Crystal record: CaMg3Hg4As4 (P1)

This crystal was built from CaZnAs (C2/m) by replacing Zn by Hg, then replacing 75% of the Ca by Mg in an ordered pattern.

Structure relaxed by PBEsol in a DFT program.

Computing times, on virtual CPUs of a shared AMD EPYC server
Method | k-points | One run
PBEsol | 6×5×5 | 3.1 min on 1 CPU
One run is the wall time to compute the 12-atom cell from scratch, at fixed geometry with those k-points, plus any analysis of its bands, orbitals and charges, which differs between methods.

The density of states is a broadened average over interpolated bands, and can be 20% or more from the value at the Fermi level itself.

The crystal is triclinic (P1). Its primitive cell in POSCAR format:
CaMg3Hg4As4
1.0
4.6443 -2.1617 0.0262
3.5314 2.0075 7.1732
-1.0413 -4.3093 7.2497
Ca Mg Hg As
1 3 4 4
Direct
0.9979 0.2148 0.0869
0.5226 0.7275 0.6087
0.0105 0.7773 0.9083
0.4784 0.2763 0.3882
0.5299 0.2409 0.8489
0.0046 0.7319 0.3509
0.4513 0.7635 0.1485
0.9859 0.2558 0.6552
0.9152 0.4433 0.2675
0.4663 0.9486 0.7585
0.092 0.5767 0.7274
0.5452 0.0434 0.2511

Formation energy (eV/atom): PBEsol gives −0.314
Volume per atom (Å³): PBEsol gives 23.52
Density of states within 0.4 eV of E_F (states/eV per atom): PBEsol gives 0.11

It has no band gap in PBEsol. r2SCAN in a DFT program has no result, as its relaxation didn't settle in 14 steps. The hybrid HSE06 in a DFT program has no result, as its relaxation didn't settle in 14 steps.